Crystal record: Gd3Rh3Al8 (Immm)

The starting structure is that of Tb3Rh3Ga8 (Immm), with Tb replaced by Gd, and Ga replaced by Al.

VASP relaxed the atoms and the lattice in PBE+U, with PBE PAW potentials (Al, Rh_pv, Gd), a 520 eV cutoff, Gaussian smearing of 0.1 eV, U = 6 eV on Gd f and 7×7×7 k-points along the computed cell's own vectors. The spins are collinear and spin–orbit coupling is left out, so no moment has an orbital part. An atom's moment is the part within a sphere round it, so the atoms' moments needn't add up to the cell's. In a test, a search of spin orders like the one below ended with antiparallel spins for three in four known antiferromagnets, and with parallel ones for seven in eight ferromagnets.

Computing times, on virtual CPUs of a shared server
Method | k-points | Work | Runs | Total CPU time
PBE+U (VASP) | 7×7×7 | 1 cell of 14 atoms, relaxed | 7 | 29 h
A total includes any relaxation, mostly from another method's geometry, and further runs for band edges, spin states, other properties or references, whose cells and meshes can differ.

The PBE+U formation energy is against the pure elements, each relaxed by the same method, and has no fitted corrections. In a test on known compounds, such values lay typically 0.05 eV per atom from measured enthalpies, and over 0.18 in one case of ten. It doesn't show whether the crystal is stable against other compounds.

Property | Method and value
Net spin moment of the 14-atom cell | PBE+U gives 21.89 μB
Formation energy | PBE+U gives −0.686 eV/atom
Volume | PBE+U gives 18.93 Å³ per atom

In PBE+U the state given has parallel spins, and no gap or one of under 0.1 eV. Its spins started with sizes of 7 μB on Gd. The crystal was first relaxed from a start with parallel spins, and two other patterns of signs were then tried at that geometry. The first state is the one given. The nearest other had antiparallel spins that cancel, and lay within 1 meV per atom of Gd of it, above or below. So small a difference leaves the true order open. The relaxation kept the symmetry of the atoms and their starting spins. Any distortions of under 0.02 Å were then averaged out.

The crystal is orthorhombic (Immm). Its 14-atom cell in POSCAR format:
Gd3Rh3Al8
1.0
4.3009 0 0
-2.1505 4.9538 6.219
2.1505 -4.9538 6.219
Al Rh Gd
8 3 3
Direct
0.7149 0.1009 0.6711
0.2851 0.8991 0.3289
0.2851 0.6711 0.1009
0.7149 0.3289 0.8991
0.6376 0.8067 0.5314
0.3624 0.1933 0.4686
0.3624 0.5314 0.8067
0.6376 0.4686 0.1933
0.5 0 0
0.7784 0.7784 0.2216
0.2216 0.2216 0.7784
0 0.5 0.5
0 0.1748 0.1748
0 0.8252 0.8252

Spin moments in μB, in the same order of atoms:
PBE+U: −0.01 −0.01 −0.01 −0.01 0.00 0.00 0.00 0.00 −0.03 −0.02 −0.02 6.97 6.92 6.92